Relaxed structures: ZrO2

Films of ZrO2 with (010) faces were cut to different thicknesses. Each has the bulk's composition, and bare surfaces. The in-plane lattice was held at the bulk's, and all atoms relaxed.

ZrO2 (P21/c), relaxed in PBEsol (GPAW):
{"group": "P2_1/c", "cell": {"a": 5.116, "b": 5.201, "c": 5.284, "beta": 99.59}, "sites": [["O", "4e", 0.07, 0.1634, 0.8411], ["O", "4e", 0.4485, 0.7422, 0.9796], ["Zr", "4e", 0.2772, 0.0433, 0.2094]]}

The (010) surface of ZrO2 (P21/c), 5.2 Å film, relaxed in PBEsol (GPAW):
12
Lattice="5.2839 0.0001 0 -0.8526 5.0441 0 0 0 17.7497" pbc="T T F"
O 1.65 0.573 6.826
Zr 3.4 1.402 6.808
O 4.812 2.721 7.529
O 2.346 2.774 7.717
O 4.268 0.281 8.097
Zr 0.821 1.493 8.507
Zr 3.611 3.551 9.243
O 0.164 4.763 9.653
O 2.086 2.27 10.033
O -0.381 2.323 10.221
Zr 1.031 3.642 10.942
O 2.782 4.471 10.924

The (010) surface of ZrO2 (P21/c), 7.8 Å film, relaxed in PBEsol (GPAW):
18
Lattice="5.2839 0.0001 0 -0.8526 5.0441 0 0 0 20.3499" pbc="T T F"
O 1.703 0.564 6.843
Zr 3.427 1.448 6.779
O -0.44 2.703 7.548
O 2.343 2.758 7.759
O 4.341 0.253 7.957
Zr 0.865 1.426 8.544
Zr 3.63 3.603 9.175
O 0.122 4.694 9.644
O 2.195 2.217 10.156
O 4.837 2.217 10.194
O 2.763 4.694 10.706
Zr 0.988 3.603 11.175
Zr 3.507 1.426 11.806
O 1.699 0.253 12.393
O -0.299 2.758 12.591
O 2.202 2.703 12.802
O 4.345 0.564 13.507
Zr 0.785 1.448 13.571

The (010) surface of ZrO2 (P21/c), 10.4 Å film, relaxed in PBEsol (GPAW):
24
Lattice="5.2839 0.0001 0 -0.8526 5.0441 0 0 0 22.9501" pbc="T T F"
Zr 3.408 1.429 6.774
O 1.693 0.54 6.865
O 4.825 2.685 7.558
O 2.321 2.749 7.738
O 4.33 0.244 7.951
Zr 0.851 1.423 8.557
Zr 3.599 3.588 9.159
O 0.081 4.69 9.652
O 2.157 2.238 10.152
O 4.817 2.231 10.23
O 2.71 4.696 10.635
Zr 0.935 3.653 11.221
Zr 3.496 1.391 11.73
O 1.721 0.348 12.315
O -0.386 2.814 12.72
O 2.274 2.806 12.798
O 4.35 0.354 13.298
Zr 0.832 1.457 13.791
Zr 3.58 3.621 14.393
O 0.102 4.8 14.999
O 2.11 2.295 15.212
O -0.394 2.359 15.392
O 2.738 4.504 16.085
Zr 1.023 3.615 16.176
